Relaxed structures: La2IrPd

In La2IrPd, one Ir atom in 8 was replaced by Co or Cu. All runs used one cell of 32 atoms, in which the atoms and the lattice relaxed.

La2IrPd (P4/mmm), relaxed in PBEsol:
{"group": "P4/mmm", "cell": {"a": 3.563, "c": 7.21}, "sites": [["Ir", "1c", 0.5, 0.5, 0], ["La", "2g", 0, 0, 0.2376], ["Pd", "1d", 0.5, 0.5, 0.5]]}

Co substituting for Ir in La2IrPd (P4/mmm), 1 in 8, relaxed in r2SCAN:
{"group": "I4/mmm", "cell": {"a": 10.192, "c": 14.645}, "sites": [["Co", "2a", 0, 0, 0], ["Ir", "2b", 0, 0, 0.5], ["Ir", "4c", 0, 0.5, 0], ["Ir", "8h", 0.2443, 0.2443, 0], ["La", "16n", 0, 0.2487, 0.1185], ["La", "16n", 0, 0.2507, 0.3819], ["Pd", "4d", 0, 0.5, 0.25], ["Pd", "4e", 0, 0, 0.249], ["Pd", "8f", 0.25, 0.25, 0.25]]}

Co substituting for Ir in La2IrPd (P4/mmm), 1 in 8, relaxed in PBEsol:
{"group": "I4/mmm", "cell": {"a": 10.056, "c": 14.413}, "sites": [["Co", "2a", 0, 0, 0], ["Ir", "2b", 0, 0, 0.5], ["Ir", "4c", 0, 0.5, 0], ["Ir", "8h", 0.2474, 0.2474, 0], ["La", "16n", 0, 0.2482, 0.1184], ["La", "16n", 0, 0.2509, 0.381], ["Pd", "4d", 0, 0.5, 0.25], ["Pd", "4e", 0, 0, 0.2501], ["Pd", "8f", 0.25, 0.25, 0.25]]}
